Relaxed structures: Ge4SSe3

A uniaxial stress strained Ge4SSe3 along [100]. Positive strain is tensile. Indices refer to the conventional cell of the ordered crystal (Pm). The atoms and the rest of the lattice relaxed, so that the only stress is the imposed one.

Ge4SSe3 (Pm), -1% uniaxial strain along [100], relaxed in r2SCAN+rVV10 (VASP):
{"group": "Pm", "cell": {"a": 4.475, "b": 3.769, "c": 10.883, "beta": 90.31}, "sites": [["Ge", "1a", 0.6336, 0, 0.621], ["Ge", "1a", 0.8871, 0, 0.1262], ["Ge", "1b", 0.1023, 0.5, 0.8675], ["Ge", "1b", 0.3925, 0.5, 0.3795], ["S", "1b", 0.9812, 0.5, 0.6514], ["Se", "1a", 0.0116, 0, 0.3566], ["Se", "1a", 0.4844, 0, 0.8481], ["Se", "1b", 0.5072, 0.5, 0.1497]]}

Ge4SSe3 (Pm), -1% uniaxial strain along [100], relaxed in rev-vdW-DF2 (Quantum ESPRESSO):
{"group": "Pm", "cell": {"a": 4.328, "b": 3.855, "c": 10.958, "beta": 90.35}, "sites": [["Ge", "1a", 0.6344, 0, 0.6215], ["Ge", "1a", 0.887, 0, 0.1269], ["Ge", "1b", 0.1003, 0.5, 0.8662], ["Ge", "1b", 0.3937, 0.5, 0.3791], ["S", "1b", 0.0001, 0.5, 0.6477], ["Se", "1a", 0.5025, 0, 0.852], ["Se", "1a", 0.994, 0, 0.3597], ["Se", "1b", 0.4879, 0.5, 0.147]]}

Ge4SSe3 (Pm), +1% uniaxial strain along [100], relaxed in r2SCAN+rVV10 (VASP):
{"group": "Pm", "cell": {"a": 4.565, "b": 3.742, "c": 10.855, "beta": 90.31}, "sites": [["Ge", "1a", 0.6387, 0, 0.6203], ["Ge", "1a", 0.8821, 0, 0.1256], ["Ge", "1b", 0.108, 0.5, 0.8681], ["Ge", "1b", 0.3869, 0.5, 0.3803], ["S", "1b", 0.9801, 0.5, 0.6518], ["Se", "1a", 0.0124, 0, 0.3563], ["Se", "1a", 0.4832, 0, 0.8474], ["Se", "1b", 0.5085, 0.5, 0.1502]]}

Ge4SSe3 (Pm), +1% uniaxial strain along [100], relaxed in rev-vdW-DF2 (Quantum ESPRESSO):
{"group": "Pm", "cell": {"a": 4.416, "b": 3.823, "c": 10.909, "beta": 90.32}, "sites": [["Ge", "1a", 0.6375, 0, 0.6207], ["Ge", "1a", 0.8838, 0, 0.1242], ["Ge", "1b", 0.1055, 0.5, 0.8686], ["Ge", "1b", 0.3884, 0.5, 0.3802], ["S", "1b", 0.9964, 0.5, 0.6493], ["Se", "1a", 0.4995, 0, 0.8516], ["Se", "1a", 0.9968, 0, 0.358], ["Se", "1b", 0.4923, 0.5, 0.1474]]}

Ge4SSe3 (Pm), +2% uniaxial strain along [100], relaxed in r2SCAN+rVV10 (VASP):
{"group": "Pm", "cell": {"a": 4.61, "b": 3.729, "c": 10.843, "beta": 90.33}, "sites": [["Ge", "1a", 0.6408, 0, 0.62], ["Ge", "1a", 0.8796, 0, 0.1254], ["Ge", "1b", 0.1103, 0.5, 0.8682], ["Ge", "1b", 0.3849, 0.5, 0.3806], ["S", "1b", 0.9793, 0.5, 0.652], ["Se", "1a", 0.0134, 0, 0.3561], ["Se", "1a", 0.4825, 0, 0.847], ["Se", "1b", 0.5092, 0.5, 0.1505]]}

Ge4SSe3 (Pm), +2% uniaxial strain along [100], relaxed in rev-vdW-DF2 (Quantum ESPRESSO):
{"group": "Pm", "cell": {"a": 4.459, "b": 3.809, "c": 10.891, "beta": 90.36}, "sites": [["Ge", "1a", 0.6382, 0, 0.6203], ["Ge", "1a", 0.8823, 0, 0.1236], ["Ge", "1b", 0.1083, 0.5, 0.8692], ["Ge", "1b", 0.3866, 0.5, 0.3807], ["S", "1b", 0.994, 0.5, 0.6496], ["Se", "1a", 0.4982, 0, 0.8512], ["Se", "1a", 0.9983, 0, 0.3577], ["Se", "1b", 0.4941, 0.5, 0.1477]]}

Ge4SSe3 (Pm), +2% uniaxial strain along [100], other dimensions held, relaxed in r2SCAN+rVV10 (VASP):
{"group": "Pm", "cell": {"a": 4.61, "b": 3.755, "c": 10.87, "beta": 90.33}, "sites": [["Ge", "1a", 0.6404, 0, 0.6206], ["Ge", "1a", 0.8799, 0, 0.1261], ["Ge", "1b", 0.1101, 0.5, 0.8675], ["Ge", "1b", 0.385, 0.5, 0.3802], ["S", "1b", 0.9782, 0.5, 0.652], ["Se", "1a", 0.0145, 0, 0.356], ["Se", "1a", 0.4815, 0, 0.8468], ["Se", "1b", 0.5103, 0.5, 0.1509]]}

Ge4SSe3 (Pm), +2% uniaxial strain along [100], other dimensions held, relaxed in rev-vdW-DF2 (Quantum ESPRESSO):
{"group": "Pm", "cell": {"a": 4.459, "b": 3.838, "c": 10.926, "beta": 90.3}, "sites": [["Ge", "1a", 0.6381, 0, 0.6209], ["Ge", "1a", 0.8831, 0, 0.1251], ["Ge", "1b", 0.1077, 0.5, 0.868], ["Ge", "1b", 0.3867, 0.5, 0.3799], ["S", "1b", 0.993, 0.5, 0.6494], ["Se", "1a", 0.4971, 0, 0.8508], ["Se", "1a", 0.9991, 0, 0.358], ["Se", "1b", 0.4953, 0.5, 0.1478]]}
